Monoclinic Li3NbO4 from first principles

The starting structure is a calculated one from the Open Quantum Materials Database.

How was it computed?
The geometry is from HSE06 (VASP, 520 eV cutoff) under symmetry constraints. Values from r2SCAN (VASP) and the machine-learned potential PET-OMAD-S follow a separate relaxation.

Computing times, on virtual CPUs of a shared Intel Xeon server
Method | k-points | One run
HSE06 (VASP) | 3×3×3 | 6.2 min on 16 CPUs
r2SCAN (VASP) | 6×5×6 | 3.6 min on 4 CPUs
mBJ (VASP) | 6×5×6 | 15 min on 2 CPUs
RS-DDH (VASP) | 3×3×3 | 3.6 min on 16 CPUs
HSE06+BSE (VASP) | 5×4×5 | 32 min on 16 CPUs
PET-OMAD-S | n/a | under 1 s on 1 CPU
One run is the wall time to compute the 16-atom cell from scratch, at fixed geometry with those k-points, plus any analysis of its bands, orbitals and charges, which differs between methods. One run of RS-DDH (VASP) leaves out the run for its permittivity. Semilocal runs correct the energies, forces and stresses of HSE06 (VASP) for a coarse k-mesh, and a single run's time leaves them out. The time of a method with +BSE in its name includes its semilocal bands and screening, but not the run whose gap it borrows.

The HSE06 k-mesh is coarse, which can put its gap about 0.05 eV off.

What does the calculation predict?
Property | HSE06 | r2SCAN | PET-OMAD-S
Band gap (eV) | 5.58 | 4.39 | n/a
Formation energy (eV/atom) | −2.551 | −2.690 | n/a
Volume per atom (Å³) | 9.26 | 9.25 | 9.23
Bulk modulus (GPa) | n/a | n/a | 93
Harmonic-mean electron mass (m_e) | 1.543 | 1.710 | n/a
Shear modulus (GPa) | n/a | n/a | 55

In HSE06 the gap is indirect; the conduction edge is mainly Nb d and O p. mBJ in the program VASP disagrees on the harmonic-mean electron mass, giving 2.304 m_e. Excitons were added by the Bethe-Salpeter equation (HSE06+BSE, in VASP), on r2SCAN bands moved rigidly to the gap of HSE06. In tests, such excitons' binding energies lay 10 to 90% above those of published calculations. The ions are held still. In a polar crystal their screening weakens the real binding, at times severalfold if it is well under 1 eV. The equation's k-mesh and limited bands can put its refractive index 5% off, or 10% near the absorption edge. HSE06's gap is often 1 to 3 eV too narrow in a wide-gap crystal, and about 1 eV in a thin film, which puts the excitons too low by as much, and an index up to 15% too high. In HSE06+BSE, the lowest direct exciton's binding energy is 1.38 eV, the lowest bright exciton's energy is 4.50 eV and the mean refractive index at 589 nm is 2.03. The binding energy counts from the smallest direct gap, and that exciton is dark or weak.

What is known of its stability?
At 0 K, PBEsol in the program VASP finds no imaginary vibration at the zone centre.

Where are the atoms?
{"space_group": "P2/c (No. 13)", "abc_angstrom": [5.107, 6.01, 5.095], "angles": [90, 108.69, 90], "sites": [["Li", "2e", 0, 0.0849, 0.75], ["Li", "2e", 0, 0.373, 0.25], ["Li", "2f", 0.5, 0.1281, 0.25], ["O", "4g", 0.2579, 0.1376, 0.5194], ["O", "4g", 0.723, 0.6087, 0.0023], ["Nb", "2f", 0.5, 0.6576, 0.25]]}

Nb has 6 O at 1.87 to 2.14 Å.